Relaxed structures: Rh5GaS8

One point defect at a time was put into Rh5GaS8: Rh vacancy (4-fold site); Rh vacancy (6-fold site); O interstitial. The perfect cell has 28 atoms. Its lattice was held, and the atoms relaxed.

Rh5GaS8 (I-4m2), relaxed in r2SCAN:
{"group": "I-4m2", "cell": {"a": 6.99, "c": 9.885}, "sites": [["Ga", "2a", 0, 0, 0], ["Rh", "2c", 0, 0.5, 0.25], ["Rh", "8i", 0, 0.2439, 0.6222], ["S", "8i", 0, 0.2324, 0.3846], ["S", "8i", 0, 0.271, 0.8647]]}

Rh5GaS8 (I-4m2), relaxed in PBEsol:
{"group": "I-4m2", "cell": {"a": 6.933, "c": 9.805}, "sites": [["Ga", "2a", 0, 0, 0], ["Rh", "2c", 0, 0.5, 0.25], ["Rh", "8i", 0, 0.244, 0.6221], ["S", "8i", 0, 0.2326, 0.3839], ["S", "8i", 0, 0.2737, 0.8632]]}

A neutral Rh vacancy (4-fold site) in Rh5GaS8 (I-4m2), 28-atom cell, relaxed in r2SCAN:
{"group": "P-4m2", "cell": {"a": 6.99, "c": 9.885}, "sites": [["Ga", "2g", 0, 0.5, 0.2454], ["Rh", "1d", 0, 0, 0.5], ["Rh", "4j", 0, 0.2558, 0.8697], ["Rh", "4k", 0.2433, 0.5, 0.6246], ["S", "4j", 0, 0.23, 0.1129], ["S", "4j", 0, 0.2649, 0.6362], ["S", "4k", 0.2259, 0.5, 0.8605], ["S", "4k", 0.2725, 0.5, 0.383]]}

A neutral Rh vacancy (4-fold site) in Rh5GaS8 (I-4m2), 28-atom cell, relaxed in PBEsol:
{"group": "P-4m2", "cell": {"a": 6.933, "c": 9.805}, "sites": [["Ga", "2g", 0, 0.5, 0.2466], ["Rh", "1d", 0, 0, 0.5], ["Rh", "4j", 0, 0.2549, 0.8697], ["Rh", "4k", 0.2423, 0.5, 0.624], ["S", "4j", 0, 0.2273, 0.1117], ["S", "4j", 0, 0.2658, 0.6342], ["S", "4k", 0.2263, 0.5, 0.8603], ["S", "4k", 0.2753, 0.5, 0.3844]]}

A neutral Rh vacancy (6-fold site) in Rh5GaS8 (I-4m2), 28-atom cell, relaxed in r2SCAN:
27
Lattice="-4.9425 0 4.9425 -4.9425 0 -4.9425 0 -9.8849 0" pbc="T T T"
Ga -4.893 -0.029 -4.893
S -3.795 -3.619 -3.795
S -3.66 -8.472 -3.66
Rh -6.095 -3.783 -3.697
S -6.275 -1.365 -3.591
Rh -2.464 -2.538 -2.464
S -1.371 -8.515 -1.371
S -3.628 -6.24 -1.414
Rh -3.738 -8.63 -1.271
S -6.22 -3.674 -1.278
S -8.533 -1.365 -1.333
S -6.111 -8.813 -1.169
Rh -1.228 -6.153 -1.228
Rh -8.64 -3.783 -1.153
Rh -6.137 -1.25 -1.195
S -1.094 -3.764 -1.094
S -3.786 -1.134 -1.123
Ga -4.838 -5.079 0.104
S -3.826 -8.757 1.117
S -1.285 -6.074 1.128
Rh -6.213 -8.63 1.205
Rh -3.72 -1.214 1.222
S -6.066 -1.134 1.156
S -6.357 -6.24 1.314
S -3.563 -3.605 1.379
Rh -2.473 -7.366 2.47
S -3.815 -6.074 3.657

A neutral Rh vacancy (6-fold site) in Rh5GaS8 (I-4m2), 28-atom cell, relaxed in PBEsol:
27
Lattice="-4.9027 0 4.9027 -4.9027 0 -4.9027 0 -9.8054 0" pbc="T T T"
Ga -4.864 -0.026 -4.864
Rh -6.026 -3.761 -3.654
S -3.741 -3.6 -3.741
S -3.64 -8.359 -3.64
S -6.233 -1.377 -3.546
Rh -2.424 -2.489 -2.424
S -1.383 -8.434 -1.383
S -3.599 -6.185 -1.438
Rh -3.716 -8.552 -1.276
S -6.168 -3.637 -1.266
S -8.449 -1.377 -1.33
S -6.068 -8.734 -1.166
Rh -1.222 -6.107 -1.222
Rh -6.086 -1.241 -1.183
Rh -8.557 -3.761 -1.123
S -1.08 -3.738 -1.08
S -3.752 -1.113 -1.115
Ga -4.785 -5.043 0.118
S -3.809 -8.688 1.093
S -1.269 -6.044 1.112
Rh -6.179 -8.552 1.186
Rh -3.689 -1.21 1.213
S -6.018 -1.113 1.151
S -6.341 -6.185 1.303
S -3.507 -3.573 1.396
Rh -2.465 -7.33 2.438
S -3.791 -6.044 3.634

A neutral O interstitial in Rh5GaS8 (I-4m2), 28-atom cell, relaxed in r2SCAN:
29
Lattice="-4.9425 0 4.9425 -4.9425 0 -4.9425 0 -9.8849 0" pbc="T T T"
S -3.673 -8.589 -3.547
Rh -2.639 -2.617 -2.303
S -3.521 -6.249 -1.421
S -6.228 -3.51 -1.447
S -1.395 -8.589 -1.27
Rh -6.202 -1.18 -1.175
S -6.169 -8.735 -1.061
Rh -3.794 -8.63 -1.149
S -3.853 -1.057 -1.09
Ga -4.107 -4.109 -0.836
Ga -0.013 -0.024 0.013
O -5.508 -5.582 0.565
S -8.671 -3.881 1.061
S -3.881 -8.735 1.226
Rh -8.616 -6.209 1.157
S -1.2 -5.99 1.2
Rh -1.158 -3.672 1.158
S -6.141 -1.215 1.198
Rh -6.235 -8.693 1.293
S -3.495 -3.51 1.285
Rh -3.767 -1.18 1.26
S -6.373 -6.423 1.43
S -1.358 -1.279 1.358
Rh -2.427 -7.417 2.427
S -3.622 -1.354 3.622
Rh -6.099 -6.209 3.674
S -3.743 -6.101 3.743
S -6.003 -3.881 3.728
Rh -3.671 -3.772 3.671

A neutral O interstitial in Rh5GaS8 (I-4m2), 28-atom cell, relaxed in PBEsol:
29
Lattice="-4.9027 0 4.9027 -4.9027 0 -4.9027 0 -9.8054 0" pbc="T T T"
S -3.62 -8.507 -3.519
Rh -2.603 -2.572 -2.3
S -3.481 -6.216 -1.422
S -6.198 -3.475 -1.431
S -1.383 -8.507 -1.283
Rh -3.749 -8.567 -1.154
Rh -6.158 -1.17 -1.152
S -6.098 -8.65 -1.073
S -3.821 -1.062 -1.082
Ga -4.074 -4.081 -0.829
Ga -0.024 -0.022 0.024
O -5.446 -5.523 0.543
Rh -8.563 -6.161 1.138
S -8.623 -3.838 1.058
S -3.83 -8.65 1.195
S -1.18 -5.968 1.18
Rh -1.16 -3.647 1.16
S -6.106 -1.219 1.203
Rh -6.172 -8.64 1.269
S -3.471 -3.475 1.295
Rh -3.751 -1.17 1.256
S -6.318 -6.368 1.415
S -1.372 -1.289 1.372
Rh -2.417 -7.372 2.417
Rh -3.649 -3.729 3.649
S -3.588 -1.348 3.588
Rh -6.041 -6.161 3.66
S -3.711 -6.048 3.711
S -5.961 -3.838 3.72
